Relaxed structures: ScPt2In

In ScPt2In, every Sc atom was replaced by Mg, Ti or Hf. Each began in the structure of ScPt2In, and the atoms and the lattice relaxed within its symmetry.

ScPt2In (P4/mmm), relaxed in PBEsol (our DFT code):
{"group": "P4/mmm", "cell": {"a": 3.435, "c": 5.865}, "sites": [["In", "1b", 0, 0, 0.5], ["Pt", "2h", 0.5, 0.5, 0.2477], ["Sc", "1a", 0, 0, 0]]}

ScPt2In (P4/mmm), relaxed in SOGGA (VASP):
{"group": "P4/mmm", "cell": {"a": 3.423, "c": 5.851}, "sites": [["In", "1b", 0, 0, 0.5], ["Pt", "2h", 0.5, 0.5, 0.2484], ["Sc", "1a", 0, 0, 0]]}

ScPt2In (P4/mmm), relaxed in HSE06 (our DFT code):
{"group": "P4/mmm", "cell": {"a": 3.44, "c": 5.949}, "sites": [["In", "1b", 0, 0, 0.5], ["Pt", "2h", 0.5, 0.5, 0.2481], ["Sc", "1a", 0, 0, 0]]}

ScPt2In (P4/mmm), relaxed in LDA (SIESTA):
{"group": "P4/mmm", "cell": {"a": 3.4, "c": 5.87}, "sites": [["In", "1b", 0, 0, 0.5], ["Pt", "2h", 0.5, 0.5, 0.2445], ["Sc", "1a", 0, 0, 0]]}

MgPt2In (P4/mmm), relaxed in PBEsol (our DFT code):
{"group": "P4/mmm", "cell": {"a": 3.353, "c": 5.863}, "sites": [["In", "1b", 0, 0, 0.5], ["Mg", "1a", 0, 0, 0], ["Pt", "2h", 0.5, 0.5, 0.2465]]}

MgPt2In (P4/mmm), relaxed in SOGGA (VASP):
{"group": "P4/mmm", "cell": {"a": 3.339, "c": 5.85}, "sites": [["In", "1b", 0, 0, 0.5], ["Mg", "1a", 0, 0, 0], ["Pt", "2h", 0.5, 0.5, 0.2467]]}

MgPt2In (P4/mmm), relaxed in r2SCAN (our DFT code):
{"group": "P4/mmm", "cell": {"a": 3.364, "c": 5.896}, "sites": [["In", "1b", 0, 0, 0.5], ["Mg", "1a", 0, 0, 0], ["Pt", "2h", 0.5, 0.5, 0.2459]]}

MgPt2In (P4/mmm), relaxed in HSE06 (our DFT code):
{"group": "P4/mmm", "cell": {"a": 3.363, "c": 5.896}, "sites": [["In", "1b", 0, 0, 0.5], ["Mg", "1a", 0, 0, 0], ["Pt", "2h", 0.5, 0.5, 0.2466]]}

MgPt2In (P4/mmm), relaxed in LDA (SIESTA):
{"group": "P4/mmm", "cell": {"a": 3.328, "c": 5.855}, "sites": [["In", "1b", 0, 0, 0.5], ["Mg", "1a", 0, 0, 0], ["Pt", "2h", 0.5, 0.5, 0.2443]]}

TiPt2In (P4/mmm), unstable to distortion according to a learned potential, relaxed in PBEsol (our DFT code):
{"group": "P4/mmm", "cell": {"a": 3.364, "c": 5.819}, "sites": [["In", "1b", 0, 0, 0.5], ["Pt", "2h", 0.5, 0.5, 0.2305], ["Ti", "1a", 0, 0, 0]]}

TiPt2In (P4/mmm), unstable to distortion according to a learned potential, relaxed in SOGGA (VASP):
{"group": "P4/mmm", "cell": {"a": 3.351, "c": 5.799}, "sites": [["In", "1b", 0, 0, 0.5], ["Pt", "2h", 0.5, 0.5, 0.2309], ["Ti", "1a", 0, 0, 0]]}

TiPt2In (P4/mmm), unstable to distortion according to a learned potential, relaxed in HSE06 (our DFT code):
{"group": "P4/mmm", "cell": {"a": 3.364, "c": 5.896}, "sites": [["In", "1b", 0, 0, 0.5], ["Pt", "2h", 0.5, 0.5, 0.2281], ["Ti", "1a", 0, 0, 0]]}

TiPt2In (P4/mmm), unstable to distortion according to a learned potential, relaxed in LDA (SIESTA) (doubtful: it relaxed to a cell whose proportions differ from the given one's by over 8%):
{"group": "P4/mmm", "cell": {"a": 3.205, "c": 6.381}, "sites": [["In", "1b", 0, 0, 0.5], ["Pt", "2h", 0.5, 0.5, 0.2166], ["Ti", "1a", 0, 0, 0]]}

HfPt2In (P4/mmm), relaxed in PBEsol (our DFT code):
{"group": "P4/mmm", "cell": {"a": 3.352, "c": 6.398}, "sites": [["Hf", "1a", 0, 0, 0], ["In", "1b", 0, 0, 0.5], ["Pt", "2h", 0.5, 0.5, 0.2285]]}

HfPt2In (P4/mmm), relaxed in SOGGA (VASP):
{"group": "P4/mmm", "cell": {"a": 3.35, "c": 6.315}, "sites": [["Hf", "1a", 0, 0, 0], ["In", "1b", 0, 0, 0.5], ["Pt", "2h", 0.5, 0.5, 0.2289]]}

HfPt2In (P4/mmm), relaxed in r2SCAN (our DFT code):
{"group": "P4/mmm", "cell": {"a": 3.357, "c": 6.502}, "sites": [["Hf", "1a", 0, 0, 0], ["In", "1b", 0, 0, 0.5], ["Pt", "2h", 0.5, 0.5, 0.2275]]}

HfPt2In (P4/mmm), relaxed in HSE06 (our DFT code):
{"group": "P4/mmm", "cell": {"a": 3.358, "c": 6.517}, "sites": [["Hf", "1a", 0, 0, 0], ["In", "1b", 0, 0, 0.5], ["Pt", "2h", 0.5, 0.5, 0.2251]]}

HfPt2In (P4/mmm), relaxed in LDA (SIESTA):
{"group": "P4/mmm", "cell": {"a": 3.319, "c": 6.387}, "sites": [["Hf", "1a", 0, 0, 0], ["In", "1b", 0, 0, 0.5], ["Pt", "2h", 0.5, 0.5, 0.2265]]}

TiPt2In (P4/mmm), held on the lattice of ScPt2In, relaxed in PBEsol (our DFT code):
{"group": "P4/mmm", "cell": {"a": 3.435, "c": 5.865}, "sites": [["In", "1b", 0, 0, 0.5], ["Pt", "2h", 0.5, 0.5, 0.2296], ["Ti", "1a", 0, 0, 0]]}

TiPt2In (P4/mmm), held on the lattice of ScPt2In, relaxed in SOGGA (VASP):
{"group": "P4/mmm", "cell": {"a": 3.423, "c": 5.851}, "sites": [["In", "1b", 0, 0, 0.5], ["Pt", "2h", 0.5, 0.5, 0.2299], ["Ti", "1a", 0, 0, 0]]}

TiPt2In (P4/mmm), held on the lattice of ScPt2In, relaxed in r2SCAN (our DFT code):
{"group": "P4/mmm", "cell": {"a": 3.456, "c": 5.911}, "sites": [["In", "1b", 0, 0, 0.5], ["Pt", "2h", 0.5, 0.5, 0.2292], ["Ti", "1a", 0, 0, 0]]}

TiPt2In (P4/mmm), held on the lattice of ScPt2In, relaxed in HSE06 (our DFT code):
{"group": "P4/mmm", "cell": {"a": 3.44, "c": 5.95}, "sites": [["In", "1b", 0, 0, 0.5], ["Pt", "2h", 0.5, 0.5, 0.2263], ["Ti", "1a", 0, 0, 0]]}

TiPt2In (P4/mmm), held on the lattice of ScPt2In, relaxed in LDA (SIESTA):
{"group": "P4/mmm", "cell": {"a": 3.401, "c": 5.868}, "sites": [["In", "1b", 0, 0, 0.5], ["Pt", "2h", 0.5, 0.5, 0.2274], ["Ti", "1a", 0, 0, 0]]}
